MgGa2Te4 (Ama2)

This crystal was derived from MgGa2Te4 (I-42m) by rearranging the Mg and Ga atoms into a pattern of space group Ama2.

Method
VASP relaxed the cell in r2SCAN, with PBE PAW potentials (Mg, Ga_d, Te), a 450 eV cutoff, Gaussian smearing of 0.02 eV. That geometry also served for the hybrid HSE06 (VASP). A copy was also relaxed with PBEsol (VASP).

Computing times, on virtual CPUs of a shared AMD EPYC server
Method | k-points | One run
r2SCAN (VASP) | 4×4×3 | 7.5 min on 4 CPUs
PBEsol (VASP) | 4×4×3 | 6.9 min on 1 CPU
revTPSS (VASP) | 4×4×3 | 4.4 min on 12 CPUs
HSE06 (VASP) | 2×2×2 | 2.4 min on 16 CPUs
HSE12 (VASP) | 2×2×2 | 3 min on 16 CPUs
One run is the wall time to compute the 14-atom cell from scratch, at fixed geometry with those k-points, plus any analysis of its bands, orbitals and charges, which differs between methods.

Spin-orbit coupling is left out of the properties listed below, though the crystal holds Te. Optical values are for the mean permittivity over polarisations, from direct transitions, broadened by 0.1 eV or more, and lack excitons, local fields and phonons. They have a k-mesh of their own (6×6×4), which can leave them a few per cent off. For HSE06 they come from the transitions of r2SCAN, all moved by the difference between the direct gaps, which can jump by a few tenths of an eV where that gap changes its k-point or its bands. The onset of absorption is not the band gap. In tests on known crystals, it was typically 23% too low in PBEsol and 8% too low in r2SCAN, but 9% too high with the hybrid HSE06. In tests on transparent crystals, the index at 589 nm was typically 11% too high in PBEsol and 6% too high in r2SCAN, and 3 or 4% off with the hybrid HSE06.

Structure
The crystal is orthorhombic (Ama2). Its primitive cell in extended XYZ format, in Å:
14
Lattice="-3.0856 3.0856 6.0299 3.0856 -3.0856 6.0299 6.1518 6.1518 0" pbc="T T T"
Ga 2.98 -2.98 6.019
Ga 3.182 2.97 6.019
Ga 6.157 3.071 8.967
Ga 3.081 -0.005 8.967
Mg 3.081 -0.005 3.083
Mg 6.157 3.071 3.083
Te 1.424 -1.424 4.702
Te 1.531 4.621 4.586
Te 1.553 1.619 1.396
Te 4.695 4.629 7.426
Te -1.54 1.54 4.586
Te 4.738 1.414 4.702
Te 1.523 1.456 7.426
Te 4.532 4.598 1.396

Properties
Property | r2SCAN | HSE06 | PBEsol
Band gap (eV) | 0.56 | 0.98 | 0.23
Formation energy (eV/atom) | −0.565 | n/a | −0.401
Volume per atom (Å³) | 32.70 | n/a | 31.56
Onset of strong absorption (10 per μm), in eV | 2.11 | 2.43 | 1.65
Reflectance at 589 nm (%) | 30.9 | 28.1 | 33.7
Refractive index at 589 nm | 3.43 | 3.24 | 3.45

In r2SCAN the gap is direct in this ordered cell; the valence edge is mainly Te p; the conduction edge is mainly Ga s and Te p.

Stability
At 0 K, the machine-learned potential PET-OMat-S finds no imaginary vibration at the zone centre. In r2SCAN another ordering, of space group C2, lies 31 meV/atom lower.